Crystal record: HfSnZrSe5Te (Cm)

This crystal was built from Hf2ZrSe5Te (Cm; itself made from HfSe2 by substitution) by replacing 50% of the Hf by Sn in an ordered pattern.

How was it computed?
r2SCAN+D3(BJ): meta-GGA DFT (our DFT code), gave the structure
rVV10: plane-wave DFT (our DFT code), relaxed for itself
SOGGA: plane-wave DFT (VASP), at the r2SCAN+D3(BJ) geometry

Computing times, on virtual CPUs of a shared AMD EPYC server
Method | k-points | One run
r2SCAN+D3(BJ) (our DFT code) | 9×9×4 | 3.9 min on 2 CPUs
rVV10 (our DFT code) | 9×9×4 | 4.1 min on 1 CPU
SOGGA (VASP) | 9×9×4 | not given
r2SCAN (our DFT code) | 9×9×4 | 2.6 min on 2 CPUs
r2SCAN+rVV10 (VASP) | 9×9×4 | not given
HSE06+D3(BJ) (VASP) | 8×8×4 | not given
One run is the wall time to compute the 9-atom cell from scratch, at fixed geometry with those k-points, plus any analysis of its bands, orbitals and charges, which differs between methods. HSE06+D3(BJ) (VASP) takes its exact exchange from every second k-point along each axis.

SOGGA is a GGA for solids, which keeps the gradient expansion to second order. The density of states is a broadened average over interpolated bands, and can be 20% or more from the value at the Fermi level itself.

Where are the atoms?
data_HfSnZrSe5Te
_symmetry_space_group_name_H-M 'Cm'
_symmetry_Int_Tables_number 8
_cell_length_a 14.385
_cell_length_b 3.818
_cell_length_c 9.267
_cell_angle_alpha 90
_cell_angle_beta 106.42
_cell_angle_gamma 90
loop_
_atom_site_label
_atom_site_fract_x
_atom_site_fract_y
_atom_site_fract_z
Se1 0.2966 0 0.3636
Se2 0.3644 0 0.9642
Se3 0.0241 0 0.3063
Se4 0.6423 0 0.0427
Se5 0.6991 0 0.6457
Zr1 0.6601 0 0.3432
Te1 0.9821 0 0.6774
Sn1 0.003 0 0.9979
Hf1 0.3282 0 0.6589

What is known of its stability?
At 0 K, r2SCAN+D3(BJ) finds no imaginary vibration at the zone centre. Its r2SCAN+D3(BJ) energy of mixing from Hf2ZrSe5Te and Sn2ZrSe5Te in the Cm structure is +19 meV/atom.

What does the calculation predict?
Property | r2SCAN+D3(BJ) | rVV10 | SOGGA
Formation energy (eV/atom) | −1.070 | −0.859 | n/a
Volume per atom (Å³) | 27.12 | 27.73 | n/a
Bulk modulus (GPa) | n/a | 29 | n/a
Density of states within 0.4 eV of E_F (states/eV per atom) | 0.14 | 0.30 | 0.22
Shear modulus (GPa) | n/a | 17 | n/a

It has no band gap in r2SCAN+D3(BJ).